Relaxed structures: Mg4ScZn5

Films of Mg4ScZn5 with (110) faces were cut to different thicknesses. Each has the bulk's composition, and bare surfaces. The in-plane lattice was held at the bulk's, and all atoms relaxed.

The (110) surface of Mg4ScZn5 (P4/mmm), 4.6 Å film, relaxed in r2SCAN (doubtful: the cells may differ in a second way, such as a distortion that only some of them made, so their differences needn't come from the stated change):
20
Lattice="16.4368 0 0 0 4.6161 0 0 0 15.2981" pbc="T T F"
Mg 3.315 2.308 5.995
Mg 13.122 2.308 5.995
Mg 6.45 2.308 6.375
Mg 9.987 2.308 6.375
Sc 0 2.308 6.54
Zn 1.906 0 6.737
Zn 4.7 0 6.719
Zn 11.736 0 6.719
Zn 14.531 0 6.737
Zn 8.218 0 6.848
Zn 8.218 2.308 8.45
Zn 1.906 2.308 8.561
Zn 4.7 2.308 8.579
Zn 11.736 2.308 8.579
Zn 14.531 2.308 8.561
Sc 0 0 8.758
Mg 6.45 0 8.923
Mg 9.987 0 8.923
Mg 3.315 0 9.304
Mg 13.122 0 9.304

The (110) surface of Mg4ScZn5 (P4/mmm), 4.6 Å film, relaxed in PBEsol (doubtful: the cells may differ in a second way, such as a distortion that only some of them made, so their differences needn't come from the stated change):
20
Lattice="16.4047 0 0 0 4.5958 0 0 0 15.2981" pbc="T T F"
Mg 3.279 2.298 5.969
Mg 13.125 2.298 5.969
Mg 6.423 2.298 6.363
Mg 9.981 2.298 6.363
Sc 0 2.298 6.543
Zn 4.656 0 6.749
Zn 11.749 0 6.749
Zn 1.877 0 6.751
Zn 14.528 0 6.751
Zn 8.202 0 6.867
Zn 8.202 2.298 8.431
Zn 1.877 2.298 8.547
Zn 4.656 2.298 8.549
Zn 11.749 2.298 8.549
Zn 14.528 2.298 8.547
Sc 0 0 8.755
Mg 6.423 0 8.935
Mg 9.981 0 8.935
Mg 3.279 0 9.329
Mg 13.125 0 9.329

The (110) surface of Mg4ScZn5 (P4/mmm), 6.9 Å film, relaxed in r2SCAN (doubtful: the cells may differ in a second way, such as a distortion that only some of them made, so their differences needn't come from the stated change):
30
Lattice="16.4368 0 0 0 4.6161 0 0 0 17.5963" pbc="T T F"
Mg 3.377 2.308 6.347
Mg 13.06 2.308 6.347
Mg 6.62 2.308 6.39
Mg 9.817 2.308 6.39
Zn 5.007 0 6.475
Zn 8.218 0 6.462
Zn 11.43 0 6.475
Zn 1.788 0 6.558
Zn 14.648 0 6.558
Sc 0 2.308 6.559
Sc 0 0 8.798
Mg 3.432 0 8.798
Mg 6.626 0 8.798
Mg 9.811 0 8.798
Mg 13.005 0 8.798
Zn 1.826 2.308 8.798
Zn 4.982 2.308 8.798
Zn 8.218 2.308 8.798
Zn 11.454 2.308 8.798
Zn 14.611 2.308 8.798
Zn 1.788 0 11.038
Zn 14.648 0 11.038
Sc 0 2.308 11.037
Zn 5.007 0 11.122
Zn 8.218 0 11.134
Zn 11.43 0 11.122
Mg 3.377 2.308 11.249
Mg 6.62 2.308 11.206
Mg 9.817 2.308 11.206
Mg 13.06 2.308 11.249

The (110) surface of Mg4ScZn5 (P4/mmm), 6.9 Å film, relaxed in PBEsol (doubtful: the cells may differ in a second way, such as a distortion that only some of them made, so their differences needn't come from the stated change):
30
Lattice="16.4047 0 0 0 4.5958 0 0 0 17.5963" pbc="T T F"
Mg 3.358 2.298 6.341
Mg 13.047 2.298 6.341
Mg 6.605 2.298 6.382
Mg 9.8 2.298 6.382
Zn 4.992 0 6.484
Zn 8.202 0 6.478
Zn 11.413 0 6.484
Zn 1.758 0 6.576
Zn 14.647 0 6.576
Sc 0 2.298 6.595
Sc 0 0 8.798
Mg 3.418 0 8.798
Mg 6.611 0 8.798
Mg 9.794 0 8.798
Mg 12.986 0 8.798
Zn 1.812 2.298 8.798
Zn 4.97 2.298 8.798
Zn 8.202 2.298 8.798
Zn 11.434 2.298 8.798
Zn 14.593 2.298 8.798
Zn 1.758 0 11.021
Zn 14.647 0 11.021
Sc 0 2.298 11.001
Zn 4.992 0 11.112
Zn 8.202 0 11.118
Zn 11.413 0 11.112
Mg 6.605 2.298 11.214
Mg 9.8 2.298 11.214
Mg 3.358 2.298 11.256
Mg 13.047 2.298 11.256
